Crystal record: Rb2Cd2SSe2 (C2/m)

The starting structure is a calculated one from the Alexandria database (agm004556299).

How was it computed?
Structure relaxed by HSE06 in our DFT code. Relaxed separately: r2SCAN (our DFT code), the machine-learned potential PET-OMAD-S+D3(BJ) and r2SCAN+D3(BJ)-ATM (our DFT code).

Computing times, on virtual CPUs of a shared AMD EPYC server
Method | k-points | One run
HSE06 (our DFT code) | 6×6×6 | 57 s on 6 CPUs
HSE06 (VASP) | 4×4×4 | not given
r2SCAN (our DFT code) | 6×6×6 | 1.9 min on 1 CPU
r2SCAN+D3(BJ)-ATM (our DFT code) | 6×6×6 | 60 s on 1 CPU
OFR2 (VASP) | 6×6×6 | not given
HISS (our DFT code) | 3×3×3 | 62 s on 1 CPU
PET-OMAD-S+D3(BJ) | n/a | under 1 s on 1 CPU
One run is the wall time to compute the 7-atom cell from scratch, at fixed geometry with those k-points, plus any analysis of its bands, orbitals and charges, which differs between methods. Semilocal runs correct the energies, forces and stresses of HSE06 (VASP) for a coarse k-mesh, and a single run's time leaves them out.

The formation energy's elemental references include the S8 molecule.

Where are the atoms?
{"space_group": "C2/m (No. 12)", "abc_angstrom": [14.504, 4.391, 8.389], "angles": [90, 122.93, 90], "sites": [["S", "2a", 0, 0, 0], ["Se", "4i", 0.1886, 0, 0.7436], ["Rb", "4i", 0.562, 0, 0.3296], ["Cd", "4i", 0.1911, 0, 0.0757]]}

Cd has 1 S at 2.48 and 3 Se at 2.70 to 2.77 Å.

What is known of its stability?
At 0 K, PBEsol in our DFT code finds no imaginary vibration at the zone centre.

What does the calculation predict?
Property | HSE06 | r2SCAN | PET-OMAD-S+D3(BJ) | r2SCAN+D3(BJ)-ATM
Band gap (eV) | 2.22 | 1.75 | n/a | 1.79
Formation energy (eV/atom) | −1.013 | −1.084 | −0.890 | −1.094
Volume per atom (Å³) | 32.03 | 31.57 | 28.66 | 30.89
Bulk modulus (GPa) | n/a | n/a | 27 | n/a
Harmonic-mean electron mass (m_e) | n/a | 0.239 | n/a | 0.240
Shear modulus (GPa) | n/a | n/a | 11 | n/a

In HSE06 the gap is direct; the valence edge is mainly S p and Se p; the conduction edge is mainly Cd s and Se s. LDA in the program VASP disagrees on the band gap, giving 1.05 eV.